Tetragonal Fe6ZnSi from first principles

Fe6ZnSi was derived from Fe6SnSi (P4/mmm) by replacing Sn by Zn.

PBEsol: plane-wave DFT (our DFT code), gave the structure
PET-OMat-S: machine-learned potential, relaxed for itself
r2SCAN: meta-GGA DFT (our DFT code), relaxed for itself
SOGGA11: plane-wave DFT (VASP), relaxed for itself

Computing times, on virtual CPUs of a shared AMD EPYC server
Method | k-points | One run
PBEsol (our DFT code) | 9×9×6 | 52 s on 1 CPU
SOGGA11 (VASP) | 9×9×6 | not given
r2SCAN (our DFT code) | 9×9×6 | 53 s on 1 CPU
PET-OMat-S | n/a | under 1 s on 1 CPU
PBEsol+DMFT (w2dynamics) | 12×12×8 | not given
One run is the wall time to compute the 8-atom cell from scratch, at fixed geometry with those k-points, plus any analysis of its bands, orbitals and charges, which differs between methods. DMFT's k-points and times are for primitive cells, which can have fewer atoms, and one run covers its bands and all the iterations of its loop.

SOGGA11 is a GGA of the Minnesota family, which keeps the gradient expansion to second order and was otherwise fitted to molecules. The density of states is a broadened average over interpolated bands, and can be 20% or more from the value at the Fermi level itself. Bulk Fe6ZnSi was computed with parallel spins. At its relaxed geometry under PBEsol, one antiparallel start ends about 25 meV per magnetic atom higher, and no other order was tried.

The crystal is tetragonal (P4/mmm). Its primitive cell in extended XYZ format, in Å:
8
Lattice="3.9766 0 0 0 3.9766 0 0 0 5.5574" pbc="T T T"
Si 1.988 1.988 0
Fe 0 0 0
Fe 1.988 1.988 2.779
Fe 0 1.988 1.334
Fe 0 1.988 4.223
Fe 1.988 0 1.334
Fe 1.988 0 4.223
Zn 0 0 2.779

Property | PBEsol | PET-OMat-S | r2SCAN | SOGGA11
Formation energy (eV/atom) | −0.149 | −0.113 | n/a | −0.077
Spin moment per atom (μB) | 1.43 | n/a | 1.85 | 1.48
Volume per atom (Å³) | 10.99 | 11.42 | n/a | 12.12
Bulk modulus (GPa) | 205 | 135 | n/a | n/a
Density of states at E_F (states/eV per atom) | 0.84 | n/a | 0.50 | 0.93
Shear modulus (GPa) | 78 | 51 | n/a | n/a
Debye temperature from elasticity (K) | 467 | 379 | n/a | n/a

It has no band gap in PBEsol, and the states at the Fermi level are mainly Fe d. The hybrid HSE06 in our DFT code has no result, as it relaxes the parent to another structure. Dynamical mean-field theory (PBEsol+DMFT in w2dynamics; U = 6.6 eV and J = 0.82 eV on Fe d) describes the paramagnet at 600 K. Such results depend on U and J. The paramagnet is a bad metal, in which d electrons of Fe scatter too strongly to form quasiparticles, so it has no mass enhancement. It has unscreened d moments of up to 2.3 μB.

At 0 K, PBEsol finds no imaginary vibration at the zone centre.